Tetragonal TaV2Ga2 from first principles

The starting structure is that of Ta3Ga2 (P4/mbm), with the Ta on one of its sites replaced by V.

VASP relaxed the atoms and the lattice in PBE, with PBE PAW potentials (V_pv, Ga_d, Ta_pv), a 520 eV cutoff, Gaussian smearing of 0.1 eV and 4×4×8 k-points along the computed cell's own vectors. The spins are collinear and spin–orbit coupling is left out, so no moment has an orbital part. An atom's moment is the part within a sphere round it, so the atoms' moments needn't add up to the cell's.

Computing times, on virtual CPUs of a shared Intel Xeon server
Method | k-points | Work | Runs | Total CPU time
PBE (VASP) | 4×4×8 | 1 cell of 10 atoms, relaxed | 6 | 5.1 h
A total includes any relaxation, mostly from another method's geometry, and further runs for band edges, spin states, other properties or references, whose cells and meshes can differ.

The PBE formation energy is against the pure elements, each relaxed by the same method, and has no fitted corrections. In a test on known compounds, such values lay typically 0.05 eV per atom from measured enthalpies, and over 0.18 in one case of ten. It doesn't show whether the crystal is stable against other compounds.

The crystal is tetragonal (P4/mbm). Its 10-atom cell in POSCAR format:
TaV2Ga2
1.0
6.8261 0 0
0 6.8261 0
0 0 3.2393
V Ga Ta
4 4 2
Direct
0.6746 0.8254 0.5
0.8254 0.3254 0.5
0.3254 0.1746 0.5
0.1746 0.6746 0.5
0.6267 0.1267 0
0.8733 0.6267 0
0.1267 0.3733 0
0.3733 0.8733 0
0.5 0.5 0
0 0 0

Spin moments in μB, in the same order of atoms:
PBE: 0.00 0.00 0.00 0.00 0.00 0.00 0.00 0.00 0.00 0.00

Net spin moment of the 10-atom cell: PBE gives 0.00 μB
Formation energy: PBE gives −0.179 eV/atom
Volume: PBE gives 15.09 Å³ per atom

In PBE the state given has no atom with a moment of 0.1 μB or more, and no gap or one of under 0.1 eV. Its spins started with sizes of 2.5 μB on V. The crystal was first relaxed from a start with parallel spins, and two other patterns of signs were then tried at that geometry. Both ended with much the same moments as the first. An order that wasn't tried may lie lower. The relaxation kept the symmetry of the atoms and their starting spins. Any distortions of under 0.02 Å were then averaged out.